Orthorhombic HfNbVMoO8 from first principles

HfNbVMoO8 was derived from HfNb2TiO8 (Pmmm; itself made from NbO2 by substitution) by replacing 50% of the Nb by V in an ordered pattern, then replacing Ti by Mo.

The DFT code relaxed the cell in PBEsol, with the DFT code's soft PAW datasets, plane waves to 420 eV, Gaussian smearing of 0.1 eV. A copy was also relaxed with the machine-learned potential PET-OMat-S.

Computing times, on virtual CPUs of a shared Intel Xeon (Granite Rapids) server
Method | k-points | One run
PBEsol | 10×5×5 | 3 min on 2 CPUs
r2SCAN | 10×5×5 | 4.2 min on 2 CPUs
HSE06 | 5×3×3 | 9.2 min on 2 CPUs
PET-OMat-S | n/a | under 1 s on 1 CPU
One run is the wall time to compute the 12-atom cell from scratch, at fixed geometry with those k-points, plus any analysis of its bands, orbitals and charges, which differs between methods.

The density of states is a broadened average over interpolated bands, and can be 20% or more from the value at the Fermi level itself. Bulk HfNbVMoO8 was computed with parallel spins. At its relaxed geometry under PBEsol, the lower of two antiparallel starts ends within 15 meV per magnetic atom, so the true order is left open.

The crystal is orthorhombic (Pmmm). Its primitive cell in JSON:
{"lattice_angstrom": [[3.1039, 0.0, 0.0], [0.0, 6.6308, 0.0], [0.0, 0.0, 6.6163]], "species": ["O", "O", "O", "O", "O", "O", "O", "O", "Mo", "V", "Nb", "Hf"], "fractional": [[0.0, 0.0, 0.3027], [0.5, 0.2948, 0.5], [0.0, 0.0, 0.6973], [0.5, 0.7052, 0.5], [0.0, 0.5, 0.8129], [0.5, 0.8013, 0.0], [0.0, 0.5, 0.1871], [0.5, 0.1987, 0.0], [0.5, 0.5, 0.0], [0.5, 0.0, 0.5], [0.0, 0.0, 0.0], [0.0, 0.5, 0.5]]}

At 0 K, PET-OMat-S finds it unstable, with imaginary vibration at the zone centre (down to 478i cm⁻¹).

Formation energy (eV/atom): PBEsol gives −2.534
Spin moment per atom (μB): PBEsol gives 0.30
Volume per atom (Å³): PBEsol gives 11.35, PET-OMat-S gives 12.05
Density of states within 0.4 eV of E_F (states/eV per atom): PBEsol gives 0.53

It has no band gap in PBEsol, and the states at the Fermi level are mainly V d and Mo d. r2SCAN in a DFT program disagrees on the density of states within 0.4 eV of E_F, giving 0.33 states/eV per atom.